Computed properties of Ag2PbZrS2Se2 (C2)

Ag2PbZrS2Se2 was built from Li2PbSnS2Se2 (C2) by replacing Li by Ag, then replacing Sn by Zr.

Method
Structure relaxed by PBEsol in our DFT code. Relaxed separately: the hybrid HSE06 (our DFT code), the machine-learned potential PET-MAD-S 1.6 and r2SCAN (our DFT code).

Computing times, on virtual CPUs of a shared AMD EPYC server
Method | k-points | One run
PBEsol (our DFT code) | 5×5×5 | 71 s on 1 CPU
r2SCAN (our DFT code) | 5×5×5 | 94 s on 1 CPU
MGGAC (VASP) | 5×5×5 | not given
HSE06 (our DFT code) | 3×3×3 | 2.9 min on 1 CPU
PET-MAD-S 1.6 | n/a | under 1 s on 1 CPU
One run is the wall time to compute the 8-atom cell from scratch, at fixed geometry with those k-points, plus any analysis of its bands, orbitals and charges, which differs between methods. Semilocal runs correct the energies, forces and stresses of HSE06 (our DFT code) for a coarse k-mesh, and a single run's time leaves them out.

Spin-orbit coupling is left out of the properties listed below, though the crystal holds Pb. The formation energy's elemental references include the S8 molecule. The HSE06 k-mesh is coarse, which can put its gap about 0.1 eV off.

Structure
The crystal is monoclinic (C2). Its primitive cell in POSCAR format:
Ag2PbZrS2Se2
1.0
5.0849 -3.5503 0.0705
5.0849 3.5503 0.0705
-4.007 0 5.307
Ag S Se Zr Pb
2 2 2 1 1
Direct
0.1772 0.1533 0.1986
0.8467 0.8228 0.8014
0.9308 0.3975 0.4558
0.6025 0.0692 0.5442
0.3722 0.9694 0.8769
0.0306 0.6278 0.1231
0.9822 0.0178 0.5
0.5428 0.4572 0

Zr has 2 S at 2.41 and 2 Se at 2.56 Å.

Properties
Property | PBEsol | HSE06 | PET-MAD-S 1.6 | r2SCAN
Band gap (eV) | 0.05 | 1.71 | n/a | 0.87
Formation energy (eV/atom) | −0.579 | −0.715 | −0.752 | −0.747
Volume per atom (Å³) | 24.20 | 27.17 | 25.97 | 26.17
Bulk modulus (GPa) | n/a | n/a | 26 | 24
Harmonic-mean electron mass (m_e) | n/a | 0.603 | n/a | 0.616
Harmonic-mean hole mass (m_e) | n/a | 0.58 | n/a | 0.48
Shear modulus (GPa) | n/a | n/a | 7 | 6
Debye temperature from elasticity (K) | n/a | n/a | 124 | 116
Highest TO phonon at Γ (cm⁻¹) | 347 | n/a | 343 | 340

Stability
At 0 K, PBEsol finds a vibration that is very soft or unstable.